Relaxed structures: LaTiGe3

One point defect at a time was put into LaTiGe3: Ge vacancy; La vacancy; B interstitial. The perfect cell has 30 atoms. Its lattice was held, and the atoms relaxed.

LaTiGe3 (P63/mmc), relaxed in r2SCAN:
{"group": "P6_3/mmc", "cell": {"a": 6.298, "c": 5.946}, "sites": [["Ge", "6h", 0.1977, 0.3953, 0.25], ["La", "2d", "1/3", "2/3", 0.75], ["Ti", "2a", 0, 0, 0]]}

A neutral Ge vacancy in LaTiGe3 (P63/mmc), 30-atom cell, relaxed in r2SCAN:
{"group": "C2", "cell": {"a": 13.456, "b": 10.908, "c": 8.661, "beta": 105.45}, "sites": [["Ge", "2a", 0, 0.1143, 0], ["Ge", "4c", 0.0658, 0.015, 0.6307], ["Ge", "4c", 0.0662, 0.3176, 0.1396], ["Ge", "4c", 0.1008, 0.8195, 0.1969], ["Ge", "4c", 0.101, 0.5115, 0.6986], ["Ge", "4c", 0.1662, 0.6156, 0.3324], ["Ge", "4c", 0.168, 0.7182, 0.8343], ["Ge", "4c", 0.2351, 0.5141, 0.9683], ["Ge", "4c", 0.2396, 0.8183, 0.4667], ["La", "2a", 0, 0.5849, 0], ["La", "2b", 0, 0.747, 0.5], ["La", "4c", 0.1655, 0.0835, 0.3348], ["La", "4c", 0.1665, 0.2464, 0.8354], ["Ti", "4c", 0.0823, 0.9156, 0.9123], ["Ti", "4c", 0.0839, 0.4254, 0.4149], ["Ti", "4c", 0.2477, 0.9163, 0.7473]]}

A neutral Ge vacancy in LaTiGe3 (P63/mmc), 30-atom cell, relaxed in PBEsol:
{"group": "C2", "cell": {"a": 13.244, "b": 10.836, "c": 8.556, "beta": 104.83}, "sites": [["Ge", "2a", 0, 0.1137, 0], ["Ge", "4c", 0.0661, 0.0164, 0.6318], ["Ge", "4c", 0.067, 0.3183, 0.1391], ["Ge", "4c", 0.1, 0.8195, 0.1959], ["Ge", "4c", 0.1004, 0.5113, 0.698], ["Ge", "4c", 0.1656, 0.6139, 0.3328], ["Ge", "4c", 0.1675, 0.7193, 0.8337], ["Ge", "4c", 0.2356, 0.5142, 0.9695], ["Ge", "4c", 0.2384, 0.8183, 0.4674], ["La", "2a", 0, 0.5846, 0], ["La", "2b", 0, 0.7472, 0.5], ["La", "4c", 0.1659, 0.0835, 0.3341], ["La", "4c", 0.1675, 0.2478, 0.8366], ["Ti", "4c", 0.0823, 0.9163, 0.9122], ["Ti", "4c", 0.0832, 0.422, 0.4159], ["Ti", "4c", 0.2479, 0.9166, 0.7469]]}

A neutral La vacancy in LaTiGe3 (P63/mmc), 30-atom cell, relaxed in r2SCAN:
{"group": "R32", "cell": {"a": 10.908, "c": 17.837}, "sites": [["Ge", "9d", 0, 0.8652, 0], ["Ge", "9e", 0, 0.4654, 0.5], ["Ge", "18f", 0.0001, 0.8652, 0.6618], ["Ge", "18f", 0.0152, 0.4789, 0.1666], ["La", "6c", 0, 0, 0.1679], ["La", "9d", 0, 0.3347, 0], ["Ti", "18f", 0.0005, 0.6632, 0.4172]]}

A neutral La vacancy in LaTiGe3 (P63/mmc), 30-atom cell, relaxed in PBEsol:
{"group": "R32", "cell": {"a": 10.836, "c": 17.51}, "sites": [["Ge", "9d", 0, 0.4651, 0], ["Ge", "9e", 0, 0.8646, 0.5], ["Ge", "18f", 0.0001, 0.8643, 0.1607], ["Ge", "18f", 0.0162, 0.4812, 0.6667], ["La", "6c", 0, 0, 0.3317], ["La", "9e", 0, 0.3346, 0.5], ["Ti", "18f", 0.0007, 0.6617, 0.9171]]}

A neutral B interstitial in LaTiGe3 (P63/mmc), 30-atom cell, relaxed in r2SCAN:
{"group": "P-1", "cell": {"a": 8.661, "b": 8.661, "c": 8.661, "alpha": 78.06, "beta": 78.06, "gamma": 78.06}, "sites": [["B", "1b", 0, 0, 0.5], ["Ge", "2i", 0.0483, 0.4439, 0.2461], ["Ge", "2i", 0.0848, 0.2811, 0.8877], ["Ge", "2i", 0.1134, 0.9205, 0.7186], ["Ge", "2i", 0.2233, 0.4104, 0.6198], ["Ge", "2i", 0.2459, 0.0535, 0.4486], ["Ge", "2i", 0.2827, 0.8835, 0.0818], ["Ge", "2i", 0.3863, 0.7793, 0.5817], ["Ge", "2i", 0.4243, 0.6105, 0.2144], ["Ge", "2i", 0.4445, 0.249, 0.0523], ["La", "2i", 0.0981, 0.7224, 0.4097], ["La", "2i", 0.2494, 0.584, 0.9183], ["La", "2i", 0.4172, 0.0822, 0.7509], ["Ti", "1a", 0, 0, 0], ["Ti", "1h", 0.5, 0.5, 0.5], ["Ti", "2i", 0.1657, 0.1636, 0.167], ["Ti", "2i", 0.332, 0.3343, 0.3339]]}

A neutral B interstitial in LaTiGe3 (P63/mmc), 30-atom cell, relaxed in PBEsol:
{"group": "P-1", "cell": {"a": 8.556, "b": 8.556, "c": 8.556, "alpha": 78.58, "beta": 78.58, "gamma": 78.58}, "sites": [["B", "1c", 0, 0.5, 0], ["Ge", "2i", 0.055, 0.449, 0.2483], ["Ge", "2i", 0.0797, 0.2795, 0.8855], ["Ge", "2i", 0.1159, 0.9178, 0.718], ["Ge", "2i", 0.2215, 0.4178, 0.613], ["Ge", "2i", 0.2489, 0.0537, 0.4433], ["Ge", "2i", 0.2803, 0.8893, 0.0847], ["Ge", "2i", 0.3899, 0.7849, 0.5751], ["Ge", "2i", 0.4101, 0.6197, 0.224], ["Ge", "2i", 0.4426, 0.2457, 0.0486], ["La", "2i", 0.0821, 0.7514, 0.4174], ["La", "2i", 0.2783, 0.5903, 0.9014], ["La", "2i", 0.4162, 0.0811, 0.7502], ["Ti", "1a", 0, 0, 0], ["Ti", "1h", 0.5, 0.5, 0.5], ["Ti", "2i", 0.1622, 0.1693, 0.1648], ["Ti", "2i", 0.3351, 0.334, 0.3316]]}
